Relaxed structures: Ba2IrO4

In Ba2IrO4, one Ir atom in 5 was replaced by Al, Fe or In. All runs used one cell of 35 atoms, in which the atoms and the lattice relaxed.

Al substituting for Ir in Ba2IrO4 (I4/mmm), 1 in 5, relaxed in r2SCAN:
{"group": "I4/m", "cell": {"a": 8.935, "c": 13.315}, "sites": [["Al", "2a", 0, 0, 0], ["Ba", "4e", 0, 0, 0.3528], ["Ba", "16i", 0.0985, 0.7038, 0.1444], ["Ir", "8h", 0.0991, 0.6995, 0.5], ["O", "4c", 0, 0.5, 0], ["O", "4e", 0, 0, 0.143], ["O", "8h", 0.0997, 0.2011, 0], ["O", "8h", 0.1035, 0.1976, 0.5], ["O", "16i", 0.1002, 0.7008, 0.3462]]}

Al substituting for Ir in Ba2IrO4 (I4/mmm), 1 in 5, relaxed in PBEsol:
{"group": "I4/m", "cell": {"a": 8.873, "c": 13.166}, "sites": [["Al", "2a", 0, 0, 0], ["Ba", "4e", 0, 0, 0.3526], ["Ba", "16i", 0.0986, 0.7036, 0.1447], ["Ir", "8h", 0.0988, 0.6996, 0.5], ["O", "4c", 0, 0.5, 0], ["O", "4e", 0, 0, 0.1452], ["O", "8h", 0.0997, 0.2011, 0], ["O", "8h", 0.1033, 0.1978, 0.5], ["O", "16i", 0.1004, 0.7008, 0.3451]]}

Al substituting for Ir in Ba2IrO4 (I4/mmm), 1 in 5, relaxed in HSE06:
{"group": "I4/m", "cell": {"a": 8.898, "c": 13.305}, "sites": [["Al", "2a", 0, 0, 0], ["Ba", "4e", 0, 0, 0.3554], ["Ba", "16i", 0.0998, 0.7072, 0.1442], ["Ir", "8h", 0.0967, 0.6957, 0.5], ["O", "4c", 0, 0.5, 0], ["O", "4e", 0, 0, 0.1449], ["O", "8h", 0.0955, 0.202, 0], ["O", "8h", 0.1085, 0.1965, 0.5], ["O", "16i", 0.0996, 0.7004, 0.3477]]}

Fe substituting for Ir in Ba2IrO4 (I4/mmm), 1 in 5, spin-polarized, relaxed in r2SCAN:
{"group": "I4/m", "cell": {"a": 8.983, "c": 13.347}, "sites": [["Ba", "4e", 0, 0, 0.3538], ["Ba", "16i", 0.099, 0.7031, 0.145], ["Fe", "2a", 0, 0, 0], ["Ir", "8h", 0.0984, 0.6995, 0.5], ["O", "4c", 0, 0.5, 0], ["O", "4e", 0, 0, 0.1509], ["O", "8h", 0.1017, 0.2051, 0], ["O", "8h", 0.1039, 0.1969, 0.5], ["O", "16i", 0.0993, 0.6994, 0.3461]]}

Fe substituting for Ir in Ba2IrO4 (I4/mmm), 1 in 5, spin-polarized, relaxed in PBEsol (doubtful):
{"group": "I4/m", "cell": {"a": 8.904, "c": 13.187}, "sites": [["Ba", "4e", 0, 0, 0.3543], ["Ba", "16i", 0.0988, 0.7041, 0.1449], ["Fe", "2a", 0, 0, 0], ["Ir", "8h", 0.0974, 0.6995, 0.5], ["O", "4c", 0, 0.5, 0], ["O", "4e", 0, 0, 0.1536], ["O", "8h", 0.1006, 0.2048, 0], ["O", "8h", 0.105, 0.1977, 0.5], ["O", "16i", 0.0993, 0.7001, 0.3452]]}

Fe substituting for Ir in Ba2IrO4 (I4/mmm), 1 in 5, spin-polarized, relaxed in HSE06:
{"group": "I4/m", "cell": {"a": 8.935, "c": 13.353}, "sites": [["Ba", "4e", 0, 0, 0.3548], ["Ba", "16i", 0.0992, 0.705, 0.1453], ["Fe", "2a", 0, 0, 0], ["Ir", "8h", 0.0973, 0.6979, 0.5], ["O", "4c", 0, 0.5, 0], ["O", "4e", 0, 0, 0.1528], ["O", "8h", 0.1007, 0.2047, 0], ["O", "8h", 0.1078, 0.1968, 0.5], ["O", "16i", 0.0981, 0.6984, 0.3472]]}

In substituting for Ir in Ba2IrO4 (I4/mmm), 1 in 5, relaxed in r2SCAN:
{"group": "I4/m", "cell": {"a": 9.061, "c": 13.331}, "sites": [["Ba", "4e", 0, 0, 0.355], ["Ba", "16i", 0.1012, 0.7005, 0.1453], ["In", "2a", 0, 0, 0], ["Ir", "8h", 0.0931, 0.7006, 0.5], ["O", "4c", 0, 0.5, 0], ["O", "4e", 0, 0, 0.1591], ["O", "8h", 0.1033, 0.2141, 0], ["O", "8h", 0.1073, 0.1952, 0.5], ["O", "16i", 0.0961, 0.6999, 0.3461]]}

In substituting for Ir in Ba2IrO4 (I4/mmm), 1 in 5, relaxed in PBEsol:
{"group": "I4/m", "cell": {"a": 9.003, "c": 13.173}, "sites": [["Ba", "4e", 0, 0, 0.3551], ["Ba", "16i", 0.1012, 0.7003, 0.1455], ["In", "2a", 0, 0, 0], ["Ir", "8h", 0.0923, 0.7009, 0.5], ["O", "4c", 0, 0.5, 0], ["O", "4e", 0, 0, 0.1604], ["O", "8h", 0.1033, 0.2148, 0], ["O", "8h", 0.1075, 0.1953, 0.5], ["O", "16i", 0.0958, 0.7, 0.345]]}

In substituting for Ir in Ba2IrO4 (I4/mmm), 1 in 5, relaxed in HSE06:
{"group": "I4/m", "cell": {"a": 9.026, "c": 13.31}, "sites": [["Ba", "4e", 0, 0, 0.3573], ["Ba", "16i", 0.1031, 0.7035, 0.1453], ["In", "2a", 0, 0, 0], ["Ir", "8h", 0.0909, 0.6965, 0.5], ["O", "4c", 0, 0.5, 0], ["O", "4e", 0, 0, 0.1603], ["O", "8h", 0.098, 0.2156, 0], ["O", "8h", 0.1124, 0.1935, 0.5], ["O", "16i", 0.0953, 0.6993, 0.3474]]}
